Relaxed structures: Mg2Si

In Mg2Si, a fraction x of the Mg atoms was replaced by Zn. Every composition used one cell of 12 atoms with 8 of these sites, and the atoms and the lattice relaxed.

Mg2Si (Fm-3m), relaxed in BEEF-vdW (VASP):
{"group": "Fm-3m", "cell": {"a": 6.354}, "sites": [["Mg", "8c", 0.25, 0.25, 0.25], ["Si", "4a", 0, 0, 0]]}

Mg3ZnSi2 (Pn-3m), relaxed in PBEsol (our DFT code):
{"group": "Pn-3m", "origin": 2, "cell": {"a": 6.205}, "sites": [["Mg", "6d", 0.25, 0.25, 0.75], ["Si", "4c", 0, 0, 0.5], ["Zn", "2a", 0.25, 0.25, 0.25]]}

Mg3ZnSi2 (Pn-3m), relaxed in BEEF-vdW (VASP):
{"group": "Pn-3m", "origin": 2, "cell": {"a": 6.261}, "sites": [["Mg", "6d", 0.25, 0.25, 0.75], ["Si", "4c", 0, 0, 0.5], ["Zn", "2a", 0.25, 0.25, 0.25]]}

Mg3ZnSi2 (Pn-3m), relaxed in r2SCAN+D4 (VASP):
{"group": "Pn-3m", "origin": 2, "cell": {"a": 6.192}, "sites": [["Mg", "6d", 0.25, 0.25, 0.75], ["Si", "4c", 0, 0, 0.5], ["Zn", "2a", 0.25, 0.25, 0.25]]}

Mg3ZnSi2 (Pn-3m), relaxed in HISS (our DFT code):
{"group": "Pn-3m", "origin": 2, "cell": {"a": 6.226}, "sites": [["Mg", "6d", 0.25, 0.25, 0.75], ["Si", "4c", 0, 0, 0.5], ["Zn", "2a", 0.25, 0.25, 0.25]]}

Mg3ZnSi2 (Pn-3m), relaxed in HSE06 (our DFT code):
{"group": "Pn-3m", "origin": 2, "cell": {"a": 6.239}, "sites": [["Mg", "6d", 0.25, 0.25, 0.75], ["Si", "4c", 0, 0, 0.5], ["Zn", "2a", 0.25, 0.25, 0.25]]}

Mg3ZnSi2 (Pn-3m), relaxed in LDA (SIESTA):
{"group": "Pn-3m", "origin": 2, "cell": {"a": 6.163}, "sites": [["Mg", "6d", 0.25, 0.25, 0.75], ["Si", "4c", 0, 0, 0.5], ["Zn", "2a", 0.25, 0.25, 0.25]]}

MgZnSi (F-43m), relaxed in r2SCAN (our DFT code):
{"group": "F-43m", "cell": {"a": 6.061}, "sites": [["Mg", "4d", 0.25, 0.25, 0.75], ["Si", "4a", 0, 0, 0], ["Zn", "4c", 0.25, 0.25, 0.25]]}

MgZnSi (F-43m), relaxed in PBEsol (our DFT code):
{"group": "F-43m", "cell": {"a": 6.042}, "sites": [["Mg", "4d", 0.25, 0.25, 0.75], ["Si", "4a", 0, 0, 0], ["Zn", "4c", 0.25, 0.25, 0.25]]}

MgZnSi (F-43m), relaxed in AM05 (VASP):
{"group": "F-43m", "cell": {"a": 6.045}, "sites": [["Mg", "4d", 0.25, 0.25, 0.75], ["Si", "4a", 0, 0, 0], ["Zn", "4c", 0.25, 0.25, 0.25]]}

MgZnSi (F-43m), relaxed in BEEF-vdW (VASP):
{"group": "F-43m", "cell": {"a": 6.125}, "sites": [["Mg", "4d", 0.25, 0.25, 0.75], ["Si", "4a", 0, 0, 0], ["Zn", "4c", 0.25, 0.25, 0.25]]}

MgZnSi (F-43m), relaxed in r2SCAN+D4 (VASP):
{"group": "F-43m", "cell": {"a": 6.032}, "sites": [["Mg", "4d", 0.25, 0.25, 0.75], ["Si", "4a", 0, 0, 0], ["Zn", "4c", 0.25, 0.25, 0.25]]}

MgZnSi (F-43m), relaxed in HISS (our DFT code):
{"group": "F-43m", "cell": {"a": 6.075}, "sites": [["Mg", "4d", 0.25, 0.25, 0.75], ["Si", "4a", 0, 0, 0], ["Zn", "4c", 0.25, 0.25, 0.25]]}

MgZnSi (F-43m), relaxed in HSE06 (our DFT code):
{"group": "F-43m", "cell": {"a": 6.098}, "sites": [["Mg", "4d", 0.25, 0.25, 0.75], ["Si", "4a", 0, 0, 0], ["Zn", "4c", 0.25, 0.25, 0.25]]}

MgZnSi (F-43m), relaxed in LDA (SIESTA):
{"group": "F-43m", "cell": {"a": 5.993}, "sites": [["Mg", "4d", 0.25, 0.25, 0.75], ["Si", "4a", 0, 0, 0], ["Zn", "4c", 0.25, 0.25, 0.25]]}

MgZn7Si4 (P-43m), relaxed in PBEsol (our DFT code):
{"group": "P-43m", "cell": {"a": 5.876}, "sites": [["Mg", "1a", 0, 0, 0], ["Si", "4e", 0.2561, 0.2561, 0.2561], ["Zn", "1b", 0.5, 0.5, 0.5], ["Zn", "3c", 0, 0.5, 0.5], ["Zn", "3d", 0, 0, 0.5]]}

MgZn7Si4 (P-43m), relaxed in BEEF-vdW (VASP):
{"group": "P-43m", "cell": {"a": 5.996}, "sites": [["Mg", "1a", 0, 0, 0], ["Si", "4e", 0.2549, 0.2549, 0.2549], ["Zn", "1b", 0.5, 0.5, 0.5], ["Zn", "3c", 0, 0.5, 0.5], ["Zn", "3d", 0, 0, 0.5]]}

MgZn7Si4 (P-43m), relaxed in r2SCAN+D4 (VASP):
{"group": "P-43m", "cell": {"a": 5.869}, "sites": [["Mg", "1a", 0, 0, 0], ["Si", "4e", 0.2552, 0.2552, 0.2552], ["Zn", "1b", 0.5, 0.5, 0.5], ["Zn", "3c", 0, 0.5, 0.5], ["Zn", "3d", 0, 0, 0.5]]}

MgZn7Si4 (P-43m), relaxed in HISS (our DFT code):
{"group": "P-43m", "cell": {"a": 5.929}, "sites": [["Mg", "1a", 0, 0, 0], ["Si", "4e", 0.2546, 0.2546, 0.2546], ["Zn", "1b", 0.5, 0.5, 0.5], ["Zn", "3c", 0, 0.5, 0.5], ["Zn", "3d", 0, 0, 0.5]]}

MgZn7Si4 (P-43m), relaxed in HSE06 (our DFT code):
{"group": "P-43m", "cell": {"a": 5.959}, "sites": [["Mg", "1a", 0, 0, 0], ["Si", "4e", 0.2545, 0.2545, 0.2545], ["Zn", "1b", 0.5, 0.5, 0.5], ["Zn", "3c", 0, 0.5, 0.5], ["Zn", "3d", 0, 0, 0.5]]}

MgZn7Si4 (P-43m), relaxed in LDA (SIESTA):
{"group": "P-43m", "cell": {"a": 5.811}, "sites": [["Mg", "1a", 0, 0, 0], ["Si", "4e", 0.256, 0.256, 0.256], ["Zn", "1b", 0.5, 0.5, 0.5], ["Zn", "3c", 0, 0.5, 0.5], ["Zn", "3d", 0, 0, 0.5]]}

Zn2Si (Fm-3m), relaxed in AM05 (VASP):
{"group": "Fm-3m", "cell": {"a": 5.816}, "sites": [["Si", "4a", 0, 0, 0], ["Zn", "8c", 0.25, 0.25, 0.25]]}

Zn2Si (Fm-3m), relaxed in BEEF-vdW (VASP):
{"group": "Fm-3m", "cell": {"a": 5.946}, "sites": [["Si", "4a", 0, 0, 0], ["Zn", "8c", 0.25, 0.25, 0.25]]}

Zn2Si (Fm-3m), relaxed in r2SCAN+D4 (VASP):
{"group": "Fm-3m", "cell": {"a": 5.816}, "sites": [["Si", "4a", 0, 0, 0], ["Zn", "8c", 0.25, 0.25, 0.25]]}

Zn2Si (Fm-3m), relaxed in HISS (our DFT code):
{"group": "Fm-3m", "cell": {"a": 5.874}, "sites": [["Si", "4a", 0, 0, 0], ["Zn", "8c", 0.25, 0.25, 0.25]]}
